Relaxed structures: SnGe2

The crystal structure of SnGe2 was changed from P3m1 to AlB2 type or MoSi2 type. The composition was held, and the atoms and the lattice relaxed within each structure's symmetry.

SnGe2 (P3m1), relaxed in PBEsol:
{"group": "P3m1", "cell": {"a": 4.225, "c": 10.367}, "sites": [["Ge", "1a", 0, 0, 0.3453], ["Ge", "1b", "1/3", "2/3", 0.999], ["Ge", "1c", "2/3", "1/3", 0.4172], ["Ge", "1c", "2/3", "1/3", 0.6545], ["Sn", "1a", 0, 0, 0.0894], ["Sn", "1b", "1/3", "2/3", 0.7446]]}

SnGe2 (P6/mmm), unstable to distortion according to a learned potential, relaxed in PBEsol:
{"group": "P6/mmm", "cell": {"a": 4.892, "c": 3.039}, "sites": [["Ge", "2d", "1/3", "2/3", 0.5], ["Sn", "1a", 0, 0, 0]]}

SnGe2 (I4/mmm), relaxed in PBEsol:
{"group": "I4/mmm", "cell": {"a": 3.476, "c": 10.352}, "sites": [["Ge", "4e", 0, 0, 0.311], ["Sn", "2a", 0, 0, 0]]}
